Hexagonal EuCo3Al2 from first principles

The starting structure is that of LaCo3Ga2 (Cmmm), with La replaced by Eu, and Ga replaced by Al.

VASP relaxed the atoms and the lattice in PBE+U, with PBE PAW potentials (Al, Co, Eu), a 520 eV cutoff, Gaussian smearing of 0.1 eV, U = 6 eV on Eu f and 4×4×7 k-points along the computed cell's own vectors. The spins are collinear and spin–orbit coupling is left out, so no moment has an orbital part. An atom's moment is the part within a sphere round it, so the atoms' moments needn't add up to the cell's. In a test, such moments on V to Ni lay typically 0.2 to 0.4 μB from measured ordered moments. In a test, a search of spin orders like the one below ended with antiparallel spins for three in four known antiferromagnets, and with parallel ones for seven in eight ferromagnets.

Computing times, on virtual CPUs of a shared Intel Xeon server
Method | k-points | Work | Runs | Total CPU time
PBE+U (VASP) | 4×4×7 | 1 cell of 18 atoms, relaxed | 4 | 32 h
A total includes any relaxation, mostly from another method's geometry, and further runs for band edges, spin states, other properties or references, whose cells and meshes can differ.

The PBE+U formation energy is against the pure elements, each relaxed by the same method, and has no fitted corrections. In a test on known compounds, such values lay typically 0.05 eV per atom from measured enthalpies, and over 0.18 in one case of ten. It doesn't show whether the crystal is stable against other compounds.

The crystal is hexagonal, P6/mmm (No. 191), with a = 9.137 Å, c = 3.879 Å. These and the sites are of the conventional cell, and the computed one has 18 atoms.

Element | Site | Position | Spin moment in PBE+U (μB)
Al | 6k | 0, 0.3149, 1/2 | 0.02
Co | 3f | 0, 1/2, 0 | −1.09
Co | 6l | 0.1824, 0.3647, 0 | −0.59
Eu | 1a | 0, 0, 0 | 6.69
Eu | 2d | 1/3, 2/3, 1/2 | 6.70

Net spin moment of the 18-atom cell: PBE+U gives 15.24 μB
Formation energy: PBE+U gives −0.204 eV/atom
Volume: PBE+U gives 15.58 Å³ per atom

In PBE+U the state given has antiparallel spins that don't cancel, and no gap or one of under 0.1 eV. Its spins started with sizes of 2.5 μB on Co and 7 μB on Eu. The crystal was first relaxed from a start with the spin of Eu opposed to those of the 3d metals, and two other patterns of signs were then tried at that geometry. The first state is the one given. The nearest other had parallel spins, with a net moment of 25.79 μB for this cell, and lay 19 meV per atom of Co or Eu above it. An order that wasn't tried may lie lower. The relaxation kept the symmetry of the atoms and their starting spins. Any distortions of under 0.02 Å were then averaged out. The crystal started in the space group Cmmm and ended in P6/mmm.